Relaxed structures: EuFe2As2

Films of EuFe2As2 with (101) faces were cut to different thicknesses. Each has the bulk's composition, and bare surfaces. The in-plane lattice was held at the bulk's, and all atoms relaxed.

The (101) surface of EuFe2As2 (I4/mmm), 3.7 Å film, spin-polarized, relaxed in PBEsol:
5
Lattice="5.8796 0 0 -1.3141 3.7048 0 0 0 15.6613" pbc="T T F"
As 4.726 1.676 6.356
Fe 3.191 3.217 7.149
Eu 1.314 0.466 7.831
Fe 4.003 1.42 8.512
As 2.468 2.961 9.305

The (101) surface of EuFe2As2 (I4/mmm), 7.4 Å film, spin-polarized, relaxed in PBEsol:
10
Lattice="5.8796 0 0 -1.3141 3.7048 0 0 0 19.3367" pbc="T T F"
As 4.729 1.677 6.406
Fe 3.21 3.224 7.161
Eu 1.397 0.495 7.661
Fe 4.226 1.499 8.701
As 2.538 2.986 9.306
As 0.09 2.117 10.031
Fe 4.282 3.604 10.636
Eu 2.546 0.903 11.676
Fe -0.582 1.879 12.175
As 3.779 3.426 12.931

The (101) surface of EuFe2As2 (I4/mmm), 11.0 Å film, spin-polarized, relaxed in PBEsol:
15
Lattice="5.8796 0 0 -1.3141 3.7048 0 0 0 23.012" pbc="T T F"
As 4.795 1.701 6.404
Fe 3.253 3.239 7.128
Eu 1.398 0.496 7.717
Fe 4.257 1.51 8.688
As 2.535 2.985 9.247
As 0.038 2.099 10.155
Fe 4.259 3.596 10.601
Eu 2.628 0.932 11.506
Fe -0.317 1.973 12.411
As 3.904 3.47 12.857
As 1.408 2.585 13.765
Fe 1 0.355 14.324
Eu 3.859 1.369 15.295
Fe 0.689 2.33 15.884
As 0.462 0.164 16.608
